Computed properties of TiIrGeSi (P4mm)

TiIrGeSi was modelled from RuIrGeSi (P4mm; itself made from RuSi by substitution) by replacing Ru by Ti.

How was it computed?
The DFT code relaxed the cell in r2SCAN, with the DFT code's soft PAW datasets, plane waves to 500 eV, Gaussian smearing of 0.1 eV. A copy was also relaxed with the hybrid HSE06.

Computing times, on virtual CPUs of a shared AMD EPYC server
Method | k-points | One run
r2SCAN | 14×14×6 | 48 s on 1 CPU
r2SCAN+SOC | 14×14×6 | 1.8 min on 1 CPU
HSE06 | 11×11×5 | 38 s on 4 CPUs
PBEsol+DMFT (w2dynamics) | 20×20×8 | not given
One run is the wall time to compute the 4-atom cell from scratch, at fixed geometry with those k-points, plus any analysis of its bands, orbitals and charges, which differs between methods. DMFT's k-points and times are for primitive cells, which can have fewer atoms, and one run covers its bands and all the iterations of its loop.

A machine-learned potential finds that this structure, once disturbed, distorts and gains at least 79 meV per atom. The plasma energy is the unscreened one, from the bands' slopes on the Fermi surface, which was sampled on a fine grid of its own, and not on the k-mesh. It is not the plasmon's energy, which is shifted by transitions between bands. Among metals that have been measured, Drude fits to optical data mostly come within 10% of such values for simple and noble metals. They are up to about 40% lower for transition metals and their compounds, and lower still for strongly correlated ones. The mean over directions is a root mean square. Spin-orbit coupling can matter with Ir: in tests on metals with 5d elements, it lowered the plasma energy by 5% typically and 17% at most. The product ρλ of resistivity and mean free path follows from the Fermi surface alone, which was sampled on a fine grid of its own, and not on the k-mesh. It assumes one mean free path λ for all electrons, and gives neither ρ nor λ by itself. The smaller it is, the less resistivity a thin film's or wire's surfaces add. As a guide to real films it is rough: among metals that have been measured, fits to resistivity against thickness match it for some, and are larger for most, at times tenfold. The mean over directions is a harmonic one. Spin-orbit coupling can matter with Ir: in tests on W and Pt, it raised ρλ by 10 to 25%. HSE06 tends to make a metal's bands too wide and its moments too large, so a GGA is often nearer to measurement.

Where are the atoms?
The crystal is tetragonal (P4mm). Its primitive cell in extended XYZ format, in Å:
4
Lattice="2.9015 0 0 0 2.9015 0 0 0 6.8537" pbc="T T T"
Si 1.451 1.451 5.259
Ge 1.451 1.451 1.648
Ti 0 0 3.524
Ir 0 0 6.702

What is known of its stability?
At 0 K, PBEsol in a DFT program finds almost no stiffness against one strain, though HSE06 finds no imaginary vibration at the zone centre.

What does the calculation predict?
Property | Method and value
Formation energy (eV/atom) | r2SCAN gives −0.374, HSE06 gives −0.459
Volume per atom (Å³) | r2SCAN gives 14.42, HSE06 gives 14.30
Drude plasma energy (mean over directions), in eV | r2SCAN gives 4.67
Resistivity times mean free path, ρλ (mean over directions), in 10⁻¹⁶ Ω m² | r2SCAN gives 12.3

It has no band gap in r2SCAN, and the states at the Fermi level are mainly Ti d and Ir d. It has none in HSE06 either. Dynamical mean-field theory (PBEsol+DMFT in w2dynamics; U = 3.7 eV and J = 0.57 eV on Ti d) describes the paramagnet at 600 K. Such results depend on U and J. The paramagnet is a Fermi liquid. It has a mass enhancement of 1.1 and no large unscreened d moment.